Orthorhombic InScAl3Sb5 from first principles

This crystal was modelled from InGaAl3Sb5 (Imm2; itself made from AlSb by substitution) by replacing Ga by Sc.

The geometry is from r2SCAN (our DFT code, 500 eV cutoff) under symmetry constraints. Single-point runs followed with the hybrid HSE06 (VASP). Values from PBEsol (our DFT code) follow a separate relaxation.

Computing times, on virtual CPUs of a shared AMD EPYC server
Method | k-points | One run
r2SCAN (our DFT code) | 6×6×6 | 2.4 min on 1 CPU
PBEsol (our DFT code) | 6×6×6 | 85 s on 1 CPU
TM (VASP) | 6×6×6 | not given
r2SCAN+SOC (our DFT code) | 6×6×6 | 3.1 min on 2 CPUs
r2SCANh (VASP) | 3×3×3 | not given
HSE06 (VASP) | 3×3×3 | not given
One run is the wall time to compute the 10-atom cell from scratch, at fixed geometry with those k-points, plus any analysis of its bands, orbitals and charges, which differs between methods.

Spin-orbit coupling is left out of the properties listed below, though the crystal holds Sb.

The crystal is orthorhombic (Imm2). Its primitive cell in JSON:
{"lattice_angstrom": [[0.0, -4.4531, 0.0], [-4.4539, 0.0, 0.0], [2.2269, -2.2265, -16.0406]], "species": ["Al", "Al", "Al", "Sc", "In", "Sb", "Sb", "Sb", "Sb", "Sb"], "fractional": [[0.4015, 0.5985, 0.1971], [0.1963, 0.8037, 0.6073], [0.6017, 0.3983, 0.7966], [0.7989, 0.2011, 0.4023], [0.0016, 0.9984, 0.9967], [0.9483, 0.5517, 0.1034], [0.3542, 0.1458, 0.2916], [0.7436, 0.7564, 0.5129], [0.1489, 0.3511, 0.7021], [0.555, 0.945, 0.8899]]}

At 0 K, r2SCAN finds no imaginary vibration at the zone centre, though PBEsol finds a vibration that is very soft or unstable.

Property | Method and value
Band gap (eV) | r2SCAN gives 0.97, HSE06 gives 1.32, PBEsol gives 0.64
Formation energy (eV/atom) | r2SCAN gives −0.311, PBEsol gives −0.137
Volume per atom (Å³) | r2SCAN gives 31.81, PBEsol gives 31.33
Bulk modulus (GPa) | PBEsol gives 49
Harmonic-mean hole mass (m_e) | r2SCAN gives 0.42, PBEsol gives 0.39

In r2SCAN the gap is indirect; the valence edge is mainly Sb p.